Relaxed structures: KClF2

In KClF2, every K atom was replaced by Li, Na or Rb. Each began in the structure of KClF2, and the atoms and the lattice relaxed within its symmetry.

LiClF2 (R-3m), relaxed in PBEsol (doubtful: two programs disagree under PBEsol):
{"group": "R-3m", "cell": {"a": 3.331, "c": 16.821}, "sites": [["Cl", "3b", 0, 0, 0.5], ["F", "6c", 0, 0, 0.3879], ["Li", "3a", 0, 0, 0]]}

NaClF2 (R-3m), relaxed in r2SCAN:
{"group": "R-3m", "cell": {"a": 3.684, "c": 17.121}, "sites": [["Cl", "3b", 0, 0, 0.5], ["F", "6c", 0, 0, 0.39], ["Na", "3a", 0, 0, 0]]}

RbClF2 (R-3m), held on the lattice of KClF2, relaxed in r2SCAN:
{"group": "R-3m", "cell": {"a": 4.34, "c": 16.813}, "sites": [["Cl", "3b", 0, 0, 0.5], ["F", "6c", 0, 0, 0.3897], ["Rb", "3a", 0, 0, 0]]}

RbClF2 (R-3m), held on the lattice of KClF2, relaxed in PBEsol:
{"group": "R-3m", "cell": {"a": 4.323, "c": 17.025}, "sites": [["Cl", "3b", 0, 0, 0.5], ["F", "6c", 0, 0, 0.3912], ["Rb", "3a", 0, 0, 0]]}
